Relaxed structures: NiHgSi4

In NiHgSi4 at 6 GPa, every Si atom was replaced by Ge or Sn. Each began in the structure of NiHgSi4, and the atoms and the lattice relaxed at 6 GPa within its symmetry.

NiHgGe4 (P4/mmm), at 6 GPa, relaxed in PBE (GPAW):
{"group": "P4/mmm", "cell": {"a": 4.068, "c": 6.73}, "sites": [["Ge", "4i", 0, 0.5, 0.2931], ["Hg", "1a", 0, 0, 0], ["Ni", "1d", 0.5, 0.5, 0.5]]}

NiHgSn4 (P4/mmm), at 6 GPa, relaxed in PBE (GPAW):
{"group": "P4/mmm", "cell": {"a": 4.49, "c": 6.904}, "sites": [["Hg", "1a", 0, 0, 0], ["Ni", "1d", 0.5, 0.5, 0.5], ["Sn", "4i", 0, 0.5, 0.2807]]}
